CrGaS3 (Cmc21)

CrGaS3 was modelled from CrGaSe3 (Cmc21) by replacing Se by S.

VASP relaxed the cell in r2SCAN+rVV10, with PBE PAW potentials (S, Cr, Ga_d), a 450 eV cutoff, Gaussian smearing of 0.02 eV. That geometry also served for the hybrid HSE06 (VASP).

Computing times, on virtual CPUs of a shared Intel Xeon server
Method | k-points | One run
r2SCAN+rVV10 (VASP) | 7×4×7 | not given
PBE0-1/3 (VASP) | 4×2×4 | not given
HSE06 (VASP) | 4×2×4 | not given
PBEsol+DMFT (w2dynamics) | 10×6×10 | 16 min on 8 CPUs
One run is the wall time to compute the 10-atom cell from scratch, at fixed geometry with those k-points, plus any analysis of its bands, orbitals and charges, which differs between methods. DMFT's k-points and times are for primitive cells, which can have fewer atoms, and one run covers its bands and all the iterations of its loop.

The formation energy's elemental references include the S8 molecule. Bulk CrGaS3 was computed with parallel spins. At its relaxed geometry under rev-vdW-DF2, one antiparallel start ends within 15 meV per magnetic atom, so the true order is left open.

The crystal is orthorhombic (Cmc21). Its primitive cell in JSON:
{"lattice_angstrom": [[3.5959, 0.0, 0.0], [0.0, 0.0, 5.855], [1.7979, -9.1326, 0.0]], "species": ["Cr", "Cr", "Ga", "Ga", "S", "S", "S", "S", "S", "S"], "fractional": [[0.3282, 0.5625, 0.3436], [0.6718, 0.0625, 0.6564], [0.1175, 0.4996, 0.7651], [0.8825, 0.9996, 0.2349], [0.109, 0.8775, 0.782], [0.891, 0.3775, 0.218], [0.2262, 0.2939, 0.5476], [0.7738, 0.7939, 0.4524], [0.4335, 0.8229, 0.133], [0.5665, 0.3229, 0.867]]}

Band gap (eV): r2SCAN+rVV10 gives 1.27, HSE06 gives 1.97
Formation energy (eV/atom): r2SCAN+rVV10 gives −0.988
Spin moment per atom (μB): r2SCAN+rVV10 gives 0.60, HSE06 gives 0.60
Volume per atom (Å³): r2SCAN+rVV10 gives 19.23

In r2SCAN+rVV10 the valence edge is mainly S p; the conduction edge is mainly Cr d. PBE0-1/3 typically makes a semiconductor's gap 1.1 eV too wide. The hybrid PBE0-1/3 in the program VASP disagrees on the band gap, giving 3.22 eV. VdW-DF2 in the program VASP disagrees on the volume per atom, giving 21.23 Å³. Dynamical mean-field theory (PBEsol+DMFT in w2dynamics; U = 4.5 eV and J = 0.7 eV on Cr d; a static U of 3 eV on S p) describes the paramagnet at 600 K. Such results depend on U and J, and a gap is typically 0.6 eV off. The paramagnet is an insulator, whose states are 46% Cr d just below the gap and 60% just above. It has a gap of about 1.5 eV and unscreened d moments of up to 3.1 μB.